Relaxed structures: Ga2AsSb

Films of Ga2AsSb with (11-20) faces were cut to different thicknesses. Each has the bulk's composition, and bare surfaces. The in-plane lattice was held at the bulk's, and all atoms relaxed.

The (11-20) surface of Ga2AsSb (P3m1), 4.2 Å film, relaxed in r2SCAN (VASP):
8
Lattice="6.8762 0 0 0 7.2097 0 0 0 15.0762" pbc="T T F"
Sb 5.891 6.11 6.101
As 2.433 1.103 6.439
Ga 3.513 6.279 7.188
Ga 0.183 0.928 7.275
Ga 0.183 4.532 7.801
Ga 3.513 2.674 7.889
As 2.433 4.708 8.637
Sb 5.891 2.505 8.975

The (11-20) surface of Ga2AsSb (P3m1), 4.2 Å film, relaxed in PBEsol (GPAW):
8
Lattice="6.868 0 0 0 7.2088 0 0 0 15.0762" pbc="T T F"
Sb 5.881 6.123 6.102
As 2.429 1.092 6.397
Ga 3.514 6.271 7.206
Ga 0.181 0.931 7.288
Ga 0.181 4.536 7.788
Ga 3.514 2.667 7.87
As 2.429 4.696 8.679
Sb 5.881 2.518 8.974

The (11-20) surface of Ga2AsSb (P3m1), 6.2 Å film, relaxed in r2SCAN (VASP):
12
Lattice="6.8762 0 0 0 7.2097 0 0 0 17.1524" pbc="T T F"
Sb 5.98 5.814 6.155
As 2.537 1.301 6.396
Ga 0.215 0.85 6.865
Ga 3.537 6.37 6.958
Ga 3.19 2.322 8.576
Sb 5.896 2.472 8.576
As 2.469 4.8 8.576
Ga 6.841 4.993 8.576
Ga 3.537 6.37 10.195
Ga 0.215 0.85 10.287
As 2.537 1.301 10.756
Sb 5.98 5.814 10.998

The (11-20) surface of Ga2AsSb (P3m1), 6.2 Å film, relaxed in PBEsol (GPAW):
12
Lattice="6.868 0 0 0 7.2088 0 0 0 17.1524" pbc="T T F"
Sb 5.975 5.81 6.16
As 2.539 1.308 6.375
Ga 0.211 0.842 6.892
Ga 3.544 6.374 6.974
Ga 3.179 2.297 8.576
Sb 5.88 2.487 8.576
As 2.463 4.785 8.576
Ga 6.824 5.016 8.576
Ga 3.544 6.374 10.179
Ga 0.211 0.842 10.26
As 2.539 1.308 10.777
Sb 5.975 5.81 10.993

The (11-20) surface of Ga2AsSb (P3m1), 8.3 Å film, relaxed in r2SCAN (VASP):
16
Lattice="6.8762 0 0 0 7.2097 0 0 0 19.2286" pbc="T T F"
Sb 5.984 5.862 6.059
As 2.548 1.258 6.487
Ga 0.233 0.808 6.966
Ga 3.6 6.357 7.045
Ga 0.009 4.921 8.388
Ga 3.243 2.381 8.567
Sb 5.932 2.456 8.622
As 2.49 4.796 8.574
Sb 5.932 6.061 10.607
As 2.49 1.192 10.655
Ga 3.243 5.986 10.661
Ga 0.009 1.316 10.84
Ga 3.6 2.752 12.184
Ga 0.233 4.413 12.263
As 2.548 4.862 12.742
Sb 5.984 2.257 13.17

The (11-20) surface of Ga2AsSb (P3m1), 8.3 Å film, relaxed in PBEsol (GPAW):
16
Lattice="6.868 0 0 0 7.2088 0 0 0 19.2286" pbc="T T F"
Sb 5.979 5.87 6.057
As 2.548 1.262 6.472
Ga 0.231 0.796 7.011
Ga 3.613 6.362 7.068
Ga 6.866 4.933 8.379
Ga 3.239 2.364 8.573
Sb 5.919 2.467 8.639
As 2.484 4.781 8.574
Sb 5.919 6.072 10.589
As 2.484 1.177 10.655
Ga 3.239 5.969 10.655
Ga 6.866 1.328 10.85
Ga 3.613 2.758 12.161
Ga 0.231 4.401 12.217
As 2.548 4.866 12.756
Sb 5.979 2.265 13.172
